Relaxed structures: CdSnO3

Biaxial strain was applied to CdSnO3 in the (001) plane. Positive strain is tensile. Indices refer to the conventional cell of the ordered crystal (C2/m). The atoms and the rest of the lattice relaxed, so that the only stress is the imposed one.

CdSnO3 (C2/m), relaxed in r2SCAN (VASP):
{"group": "C2/m", "cell": {"a": 12.265, "b": 3.264, "c": 6.767, "beta": 99.24}, "sites": [["Cd", "4i", 0.2432, 0.5, 0.7748], ["O", "4i", 0.0111, 0, 0.8054], ["O", "4i", 0.112, 0.5, 0.5212], ["O", "4i", 0.1647, 0.5, 0.0667], ["Sn", "2b", 0, 0.5, 0], ["Sn", "2c", 0, 0, 0.5]]}

CdSnO3 (C2/m), -1% biaxial strain in the (001) plane, relaxed in r2SCAN (VASP):
{"group": "C2/m", "cell": {"a": 12.146, "b": 3.232, "c": 6.787, "beta": 98.39}, "sites": [["Cd", "4i", 0.2419, 0.5, 0.773], ["O", "4i", 0.0147, 0, 0.8051], ["O", "4i", 0.1135, 0.5, 0.5166], ["O", "4i", 0.1651, 0.5, 0.0684], ["Sn", "2b", 0, 0.5, 0], ["Sn", "2c", 0, 0, 0.5]]}

CdSnO3 (C2/m), -1% biaxial strain in the (001) plane, relaxed in PBE (VASP):
{"group": "C2/m", "cell": {"a": 12.457, "b": 3.282, "c": 6.9, "beta": 100.05}, "sites": [["Cd", "4i", 0.2412, 0.5, 0.7783], ["O", "4i", 0.0101, 0, 0.8053], ["O", "4i", 0.1117, 0.5, 0.5244], ["O", "4i", 0.165, 0.5, 0.0669], ["Sn", "2b", 0, 0.5, 0], ["Sn", "2c", 0, 0, 0.5]]}

CdSnO3 (C2/m), -2% biaxial strain in the (001) plane, relaxed in r2SCAN (VASP):
{"group": "C2/m", "cell": {"a": 12.026, "b": 3.199, "c": 6.808, "beta": 97.53}, "sites": [["Cd", "4i", 0.2406, 0.5, 0.7712], ["O", "4i", 0.0184, 0, 0.8046], ["O", "4i", 0.115, 0.5, 0.5121], ["O", "4i", 0.1654, 0.5, 0.0702], ["Sn", "2b", 0, 0.5, 0], ["Sn", "2c", 0, 0, 0.5]]}

CdSnO3 (C2/m), -2% biaxial strain in the (001) plane, relaxed in PBE (VASP):
{"group": "C2/m", "cell": {"a": 12.332, "b": 3.249, "c": 6.921, "beta": 99.2}, "sites": [["Cd", "4i", 0.2398, 0.5, 0.7766], ["O", "4i", 0.0137, 0, 0.8052], ["O", "4i", 0.1132, 0.5, 0.52], ["O", "4i", 0.1654, 0.5, 0.0686], ["Sn", "2b", 0, 0.5, 0], ["Sn", "2c", 0, 0, 0.5]]}

CdSnO3 (C2/m), -3% biaxial strain in the (001) plane, relaxed in r2SCAN (VASP):
{"group": "C2/m", "cell": {"a": 11.906, "b": 3.167, "c": 6.83, "beta": 96.69}, "sites": [["Cd", "4i", 0.2396, 0.5, 0.7694], ["O", "4i", 0.022, 0, 0.8038], ["O", "4i", 0.1166, 0.5, 0.5079], ["O", "4i", 0.1656, 0.5, 0.0718], ["Sn", "2b", 0, 0.5, 0], ["Sn", "2c", 0, 0, 0.5]]}

CdSnO3 (C2/m), -3% biaxial strain in the (001) plane, relaxed in PBE (VASP):
{"group": "C2/m", "cell": {"a": 12.207, "b": 3.216, "c": 6.942, "beta": 98.36}, "sites": [["Cd", "4i", 0.2383, 0.5, 0.7749], ["O", "4i", 0.0174, 0, 0.8048], ["O", "4i", 0.1147, 0.5, 0.5156], ["O", "4i", 0.1657, 0.5, 0.0704], ["Sn", "2b", 0, 0.5, 0], ["Sn", "2c", 0, 0, 0.5]]}

CdSnO3 (C2/m), -3% biaxial strain in the (001) plane, other dimensions held, relaxed in r2SCAN (VASP):
{"group": "C2/m", "cell": {"a": 11.898, "b": 3.167, "c": 6.761, "beta": 98.94}, "sites": [["Cd", "4i", 0.2406, 0.5, 0.7686], ["O", "4i", 0.0191, 0, 0.8045], ["O", "4i", 0.1156, 0.5, 0.5064], ["O", "4i", 0.1666, 0.5, 0.0691], ["Sn", "2b", 0, 0.5, 0], ["Sn", "2c", 0, 0, 0.5]]}

CdSnO3 (C2/m), -3% biaxial strain in the (001) plane, other dimensions held, relaxed in PBE (VASP):
{"group": "C2/m", "cell": {"a": 12.205, "b": 3.216, "c": 6.872, "beta": 100.59}, "sites": [["Cd", "4i", 0.2406, 0.5, 0.7736], ["O", "4i", 0.0136, 0, 0.8047], ["O", "4i", 0.114, 0.5, 0.5143], ["O", "4i", 0.1663, 0.5, 0.0663], ["Sn", "2b", 0, 0.5, 0], ["Sn", "2c", 0, 0, 0.5]]}
